Relaxed structures: Y3AlO6

Biaxial strain was applied to Y3AlO6 in the (001) plane. Positive strain is tensile. Indices refer to the conventional cell of the ordered crystal (Cm). The atoms and the rest of the lattice relaxed, so that the only stress is the imposed one.

Y3AlO6 (Cm), -2.4% biaxial strain in the (001) plane, relaxed in PBEsol (VASP):
{"group": "Cm", "cell": {"a": 12.885, "b": 3.374, "c": 6.167, "beta": 91.94}, "sites": [["Al", "2a", 0.4044, 0.5, 0.1799], ["O", "2a", 0.0218, 0.5, 0.6588], ["O", "2a", 0.1541, 0, 0.1556], ["O", "2a", 0.1843, 0, 0.6189], ["O", "2a", 0.3277, 0.5, 0.4085], ["O", "2a", 0.3789, 0.5, 0.8942], ["O", "2a", 0.4705, 0, 0.1926], ["Y", "2a", 0.0682, 0, 0.8569], ["Y", "2a", 0.14, 0.5, 0.3807], ["Y", "2a", 0.3499, 0, 0.6539]]}

Y3AlO6 (Cm), -1.2% biaxial strain in the (001) plane, relaxed in PBEsol (VASP):
{"group": "Cm", "cell": {"a": 13.043, "b": 3.415, "c": 6.131, "beta": 92.43}, "sites": [["Al", "2a", 0.0941, 0, 0.8201], ["O", "2a", 0.0315, 0.5, 0.8022], ["O", "2a", 0.1183, 0, 0.1092], ["O", "2a", 0.1731, 0, 0.5947], ["O", "2a", 0.3139, 0.5, 0.3782], ["O", "2a", 0.3509, 0.5, 0.8403], ["O", "2a", 0.4773, 0, 0.3414], ["Y", "2a", 0.149, 0.5, 0.3507], ["Y", "2a", 0.3601, 0, 0.6172], ["Y", "2a", 0.4317, 0.5, 0.146]]}

Y3AlO6 (Cm), +1.2% biaxial strain in the (001) plane, relaxed in PBEsol (VASP):
{"group": "Cm", "cell": {"a": 13.359, "b": 3.498, "c": 6.063, "beta": 93.6}, "sites": [["Al", "2a", 0.0934, 0, 0.8238], ["O", "2a", 0.0414, 0.5, 0.7824], ["O", "2a", 0.1098, 0, 0.1208], ["O", "2a", 0.1776, 0, 0.6066], ["O", "2a", 0.3076, 0.5, 0.3694], ["O", "2a", 0.3651, 0.5, 0.827], ["O", "2a", 0.4723, 0, 0.3391], ["Y", "2a", 0.1439, 0.5, 0.3708], ["Y", "2a", 0.3592, 0, 0.6086], ["Y", "2a", 0.4295, 0.5, 0.1514]]}

Y3AlO6 (Cm), +2.4% biaxial strain in the (001) plane, relaxed in PBEsol (VASP):
{"group": "Cm", "cell": {"a": 13.518, "b": 3.54, "c": 6.004, "beta": 94.09}, "sites": [["Al", "2a", 0.0947, 0, 0.8286], ["O", "2a", 0.0541, 0.5, 0.7662], ["O", "2a", 0.1026, 0, 0.1295], ["O", "2a", 0.1826, 0, 0.6158], ["O", "2a", 0.3015, 0.5, 0.3629], ["O", "2a", 0.3781, 0.5, 0.8156], ["O", "2a", 0.467, 0, 0.3379], ["Y", "2a", 0.1383, 0.5, 0.3886], ["Y", "2a", 0.3546, 0, 0.6007], ["Y", "2a", 0.4265, 0.5, 0.1542]]}

Y3AlO6 (Cm), +2.4% biaxial strain in the (001) plane, other dimensions held, relaxed in PBEsol (VASP):
{"group": "Cm", "cell": {"a": 13.518, "b": 3.54, "c": 6.097, "beta": 93.03}, "sites": [["Al", "2a", 0.0944, 0, 0.8264], ["O", "2a", 0.0519, 0.5, 0.7673], ["O", "2a", 0.104, 0, 0.1241], ["O", "2a", 0.1808, 0, 0.6099], ["O", "2a", 0.3035, 0.5, 0.3692], ["O", "2a", 0.3755, 0.5, 0.8213], ["O", "2a", 0.4679, 0, 0.3378], ["Y", "2a", 0.1394, 0.5, 0.385], ["Y", "2a", 0.3555, 0, 0.6045], ["Y", "2a", 0.4271, 0.5, 0.1544]]}
